Relaxed structures: Mg3ZnCd2Te6

Films of Mg3ZnCd2Te6 with (010) faces were cut to different thicknesses. Each has the bulk's composition, and bare surfaces. Indices refer to the conventional cell of the ordered crystal (Cm). On the hexagonal axes of the simpler crystal in which Zn and Cd aren't told apart, (010) is of the type {11-20}. The in-plane lattice was held at the bulk's, and all atoms relaxed.

Mg3ZnCd2Te6 (Cm), relaxed in r2SCAN (VASP):
{"group": "Cm", "cell": {"a": 7.881, "b": 13.661, "c": 7.868, "beta": 109.46}, "sites": [["Cd", "4b", 0.4992, 0.1674, 0.9993], ["Mg", "2a", 0.0016, 0.5, 0.501], ["Mg", "4b", 0.0005, 0.1634, 0.5018], ["Te", "2a", 0.3593, 0, 0.1232], ["Te", "2a", 0.3783, 0.5, 0.6398], ["Te", "4b", 0.3739, 0.1678, 0.6173], ["Te", "4b", 0.3818, 0.3419, 0.1246], ["Zn", "2a", 0.4998, 0.5, 0]]}

The (010) surface of Mg3ZnCd2Te6 (Cm), 6.8 Å film, relaxed in r2SCAN (VASP):
12
Lattice="7.8686 -0.0025 0 -2.6232 7.432 0 0 0 17.5544" pbc="T T F"
Te 2.664 0.945 6.312
Te 5.278 4.584 6.444
Mg 2.783 3.583 6.958
Cd -2.403 7.295 6.995
Mg 3.727 0.137 8.777
Te 6.357 1.16 8.777
Zn 6.317 3.874 8.777
Te 1.052 4.732 8.777
Mg 2.783 3.583 10.597
Cd -2.403 7.295 10.56
Te 5.278 4.584 11.11
Te 2.664 0.945 11.242

The (010) surface of Mg3ZnCd2Te6 (Cm), 6.8 Å film, relaxed in PBEsol (VASP):
12
Lattice="7.8258 0.0001 0 -2.6065 7.3829 0 0 0 17.5544" pbc="T T F"
Te 2.653 0.929 6.302
Te 5.268 4.56 6.45
Mg 2.774 3.562 6.983
Cd -2.376 7.249 7.025
Mg 3.687 0.144 8.777
Te 6.32 1.158 8.777
Zn 6.264 3.848 8.777
Te 1.016 4.701 8.777
Cd -2.376 7.249 10.529
Mg 2.774 3.562 10.571
Te 5.268 4.56 11.104
Te 2.653 0.929 11.252

The (010) surface of Mg3ZnCd2Te6 (Cm), 13.6 Å film, relaxed in r2SCAN (VASP):
24
Lattice="7.8686 -0.0025 0 -2.6232 7.432 0 0 0 24.3395" pbc="T T F"
Te 2.704 0.911 6.233
Te 5.331 4.565 6.393
Mg 2.908 3.49 7.073
Cd -2.304 7.244 7.088
Mg 3.839 0.046 8.603
Zn 6.451 3.78 8.628
Te 6.433 1.104 8.821
Te 1.123 4.675 8.796
Te 5.188 4.644 10.857
Te 2.604 0.99 10.963
Cd 7.788 0.056 11.116
Mg 2.521 3.78 11.063
Cd 6.477 3.772 13.223
Mg 3.832 0.064 13.277
Te 1.292 4.706 13.376
Te 6.5 0.928 13.482
Te 2.434 0.959 15.544
Te 5.122 4.82 15.518
Zn 7.762 0.064 15.712
Mg 2.527 3.762 15.737
Cd -0.992 3.528 17.252
Mg 1.597 7.206 17.267
Te 6.643 0.849 17.947
Te 1.393 4.627 18.107

The (010) surface of Mg3ZnCd2Te6 (Cm), 13.6 Å film, relaxed in PBEsol (VASP):
24
Lattice="7.8258 0.0001 0 -2.6065 7.3829 0 0 0 24.3395" pbc="T T F"
Te 2.682 0.901 6.226
Te 5.319 4.546 6.441
Cd -2.276 7.205 7.142
Mg 2.912 3.451 7.156
Mg 3.815 0.043 8.59
Zn 6.416 3.764 8.668
Te 6.399 1.106 8.848
Te 1.103 4.643 8.844
Te 2.574 0.981 10.938
Te 5.167 4.617 10.878
Cd 7.741 0.053 11.115
Mg 2.505 3.759 11.098
Mg 3.809 0.068 13.242
Cd 6.438 3.745 13.225
Te 1.271 4.672 13.402
Te 6.471 0.925 13.461
Te 2.406 0.952 15.496
Te 5.095 4.797 15.492
Zn 7.719 0.072 15.671
Mg 2.511 3.735 15.75
Cd -0.973 3.513 17.198
Mg 1.609 7.143 17.184
Te 6.622 0.854 17.898
Te 1.379 4.592 18.114

The (010) surface of Mg3ZnCd2Te6 (Cm), 20.4 Å film, relaxed in r2SCAN (VASP):
36
Lattice="7.8686 -0.0025 0 -2.6232 7.432 0 0 0 31.1246" pbc="T T F"
Te 2.74 0.886 6.209
Te 5.368 4.539 6.383
Mg 2.936 3.47 7.027
Cd -2.274 7.223 7.051
Mg 3.865 0.031 8.589
Zn 6.485 3.764 8.63
Te 1.155 4.658 8.747
Te 6.463 1.086 8.782
Te 5.222 4.621 10.859
Te 2.639 0.962 10.96
Mg 2.556 3.75 10.997
Cd 7.821 0.034 11.063
Mg 3.852 0.042 13.301
Cd 6.489 3.765 13.26
Te 1.301 4.696 13.28
Te 6.511 0.921 13.415
Zn 7.809 0.041 15.562
Te 2.46 0.94 15.562
Mg 2.563 3.741 15.562
Te 5.161 4.801 15.562
Te 6.511 0.921 17.709
Mg 3.852 0.042 17.823
Te 1.301 4.696 17.844
Cd 6.489 3.765 17.864
Cd 7.821 0.034 20.061
Mg 2.556 3.75 20.127
Te 2.639 0.962 20.165
Te 5.222 4.621 20.266
Te 6.463 1.086 22.342
Te 1.155 4.658 22.378
Mg 3.865 0.031 22.535
Zn 6.485 3.764 22.495
Mg 2.936 3.47 24.098
Cd -2.274 7.223 24.074
Te 5.368 4.539 24.741
Te 2.74 0.886 24.916

The (010) surface of Mg3ZnCd2Te6 (Cm), 20.4 Å film, relaxed in PBEsol (VASP):
36
Lattice="7.8258 0.0001 0 -2.6065 7.3829 0 0 0 31.1246" pbc="T T F"
Te 2.719 0.869 6.23
Te 5.352 4.524 6.449
Mg 2.934 3.433 7.117
Cd -2.25 7.186 7.136
Mg 3.841 0.029 8.609
Zn 6.437 3.748 8.688
Te 6.428 1.089 8.841
Te 1.128 4.625 8.799
Te 5.202 4.597 10.902
Te 2.618 0.953 10.971
Mg 2.541 3.732 11.031
Cd 7.783 0.034 11.094
Mg 3.836 0.05 13.307
Cd 6.454 3.735 13.28
Te 1.279 4.664 13.3
Te 6.492 0.917 13.428
Zn 7.773 0.038 15.562
Te 2.443 0.929 15.562
Mg 2.555 3.717 15.562
Te 5.147 4.77 15.562
Te 6.492 0.917 17.696
Mg 3.836 0.05 17.818
Cd 6.454 3.735 17.845
Te 1.279 4.664 17.825
Cd 7.783 0.034 20.031
Mg 2.541 3.732 20.094
Te 2.618 0.953 20.153
Te 5.202 4.597 20.222
Te 6.428 1.089 22.283
Te 1.128 4.625 22.326
Zn 6.437 3.748 22.436
Mg 3.841 0.029 22.516
Mg 2.934 3.433 24.008
Cd -2.25 7.186 23.989
Te 5.352 4.524 24.675
Te 2.719 0.869 24.894
